Relaxed structures: Sn4Ge4Se5Te3

Sheets with different numbers of (001) layers were taken from layered Sn4Ge4Se5Te3, stacked as in the bulk. Indices refer to the conventional cell of the ordered crystal (Pm). Each sheet stands free in vacuum, and its atoms and in-plane lattice relaxed.

Sn4Ge4Se5Te3 (Pm), relaxed in rev-vdW-DF2 (VASP):
{"group": "Pm", "cell": {"a": 8.936, "b": 4.176, "c": 11.773, "beta": 91.36}, "sites": [["Ge", "1a", 0.4344, 0, 0.1433], ["Ge", "1a", 0.8108, 0, 0.627], ["Ge", "1a", 0.9545, 0, 0.1336], ["Ge", "1b", 0.04, 0.5, 0.8524], ["Se", "1a", 0.4881, 0, 0.3589], ["Se", "1a", 0.9877, 0, 0.3511], ["Se", "1b", 0.247, 0.5, 0.1471], ["Se", "1b", 0.5188, 0.5, 0.6376], ["Se", "1b", 0, 0.5, 0.6353], ["Sn", "1a", 0.3107, 0, 0.6116], ["Sn", "1b", 0.1978, 0.5, 0.3782], ["Sn", "1b", 0.5407, 0.5, 0.8751], ["Sn", "1b", 0.6996, 0.5, 0.3901], ["Te", "1a", 0.2517, 0, 0.8621], ["Te", "1a", 0.7778, 0, 0.8592], ["Te", "1b", 0.7406, 0.5, 0.1375]]}

A sheet of Sn4Ge4Se5Te3 (Pm), 1 layer, relaxed in r2SCAN+rVV10 (VASP):
16
Lattice="8.8309 0 0 0 4.1479 0 0 0 22.1494" pbc="T T F"
Sn 0.784 2.074 6.62
Sn 5.184 2.074 6.57
Se 3.301 0 6.702
Se 7.723 0 6.754
Ge 2.921 0 9.235
Ge 7.501 0 9.294
Se 1.232 2.074 9.312
Te 5.578 2.074 9.478
Te 7.84 0 12.631
Te 3.209 0 12.749
Ge 1.289 2.074 12.933
Sn 5.692 2.074 12.9
Ge 8.139 0 15.37
Se 0.97 2.074 15.435
Sn 3.711 0 15.702
Se 5.574 2.074 15.652

A sheet of Sn4Ge4Se5Te3 (Pm), 1 layer, relaxed in rev-vdW-DF2 (VASP):
16
Lattice="8.691 0 0 0 4.1985 0 0 0 22.1494" pbc="T T F"
Sn 5.168 2.099 6.587
Se 3.23 0 6.704
Se 7.581 0 6.722
Sn 0.845 2.099 6.689
Ge 2.916 0 9.304
Ge 7.433 0 9.311
Se 1.167 2.099 9.44
Te 5.464 2.099 9.53
Te 3.18 0 12.646
Te 7.739 0 12.561
Ge 1.217 2.099 12.87
Sn 5.557 2.099 12.873
Ge 7.961 0 15.349
Se 0.971 2.099 15.434
Sn 3.599 0 15.649
Se 5.5 2.099 15.669

A sheet of Sn4Ge4Se5Te3 (Pm), 2 layers, relaxed in r2SCAN+rVV10 (VASP):
32
Lattice="9.0252 0 0 0 4.1198 0 0 0 33.9292" pbc="T T F"
Sn 5.867 2.06 6.593
Sn 1.375 2.06 6.651
Se 4.016 0 6.927
Se 8.563 0 7.026
Se 1.904 2.06 9.307
Ge 3.542 0 9.422
Ge 8.247 0 9.539
Te 6.366 2.06 9.45
Sn 4.455 2.06 12.542
Te 1.809 0 12.731
Te 6.546 0 12.749
Ge 8.974 2.06 12.767
Se 4.265 2.06 15.281
Se 8.624 2.06 15.279
Ge 6.985 0 15.453
Sn 2.458 0 15.66
Sn 5.965 2.06 18.226
Sn 1.452 2.06 18.357
Se 4.119 0 18.53
Se 8.627 0 18.565
Ge 3.684 0 21.071
Ge 8.35 0 21.112
Se 2.013 2.06 21.062
Te 6.446 2.06 21.196
Te 8.555 0 24.448
Te 3.819 0 24.562
Sn 6.4 2.06 24.649
Ge 1.897 2.06 24.712
Ge 8.906 0 27.176
Se 1.545 2.06 27.209
Se 6.248 2.06 27.407
Sn 4.392 0 27.498

A sheet of Sn4Ge4Se5Te3 (Pm), 2 layers, relaxed in rev-vdW-DF2 (VASP):
32
Lattice="8.8162 0 0 0 4.1885 0 0 0 33.9292" pbc="T T F"
Sn 1.377 2.094 6.631
Sn 5.779 2.094 6.578
Se 3.868 0 6.836
Se 8.295 0 6.931
Se 1.78 2.094 9.336
Ge 3.458 0 9.373
Ge 8.08 0 9.487
Te 6.158 2.094 9.48
Sn 4.36 2.094 12.541
Te 1.851 0 12.654
Te 6.485 0 12.699
Ge 8.78 2.094 12.781
Se 4.262 2.094 15.323
Se 8.511 2.094 15.333
Ge 6.834 0 15.451
Sn 2.408 0 15.639
Sn 5.827 2.094 18.263
Sn 1.429 2.094 18.436
Se 3.944 0 18.552
Se 8.348 0 18.554
Ge 8.135 0 21.148
Ge 3.574 0 21.157
Se 1.851 2.094 21.205
Te 6.197 2.094 21.28
Te 8.426 0 24.388
Te 3.798 0 24.476
Sn 6.229 2.094 24.642
Ge 1.822 2.094 24.67
Ge 8.685 0 27.167
Se 1.57 2.094 27.229
Se 6.165 2.094 27.449
Sn 4.271 0 27.467
